Relaxed structures: SiTe2

Sheets with different numbers of (0001) layers were taken from layered SiTe2, stacked as in the bulk. Each sheet stands free in vacuum, and its atoms and in-plane lattice relaxed.

A sheet of SiTe2 (P-3m1), 1 layer, relaxed in PBE+D3(BJ) (Quantum ESPRESSO):
3
Lattice="3.7522 0 0 -1.8761 3.2495 0 0 0 16.2753" pbc="T T F"
Te 0 2.166 6.51
Si 0 0 8.138
Te 1.876 1.083 9.765

A sheet of SiTe2 (P-3m1), 2 layers, relaxed in PBE+D3(BJ) (Quantum ESPRESSO):
6
Lattice="3.7504 0 0 -1.8752 3.248 0 0 0 22.7738" pbc="T T F"
Te 0 2.165 6.474
Si 0 0 8.105
Te 1.875 1.083 9.734
Te 0 2.165 13.04
Si 0 0 14.669
Te 1.875 1.083 16.3

A sheet of SiTe2 (P-3m1), 3 layers, relaxed in PBE+D3(BJ) (Quantum ESPRESSO):
9
Lattice="3.7494 0 0 -1.8747 3.2471 0 0 0 29.2723" pbc="T T F"
Te 0 2.165 6.487
Si 0 0 8.121
Te 1.875 1.082 9.752
Te 0 2.165 12.999
Si 0 0 14.636
Te 1.875 1.082 16.273
Te 0 2.165 19.52
Si 0 0 21.152
Te 1.875 1.082 22.785

A sheet of SiTe2 (P-3m1), 5 layers, relaxed in PBE+D3(BJ) (Quantum ESPRESSO):
15
Lattice="3.7474 0 0 -1.8737 3.2454 0 0 0 42.2693" pbc="T T F"
Te 0 2.164 6.49
Si 0 0 8.124
Te 1.874 1.082 9.756
Te 0 2.164 13.015
Si 0 0 14.654
Te 1.874 1.082 16.293
Te 0 2.164 19.493
Si 0 0 21.135
Te 1.874 1.082 22.777
Te 0 2.164 25.976
Si 0 0 27.615
Te 1.874 1.082 29.254
Te 0 2.164 32.513
Si 0 0 34.145
Te 1.874 1.082 35.779
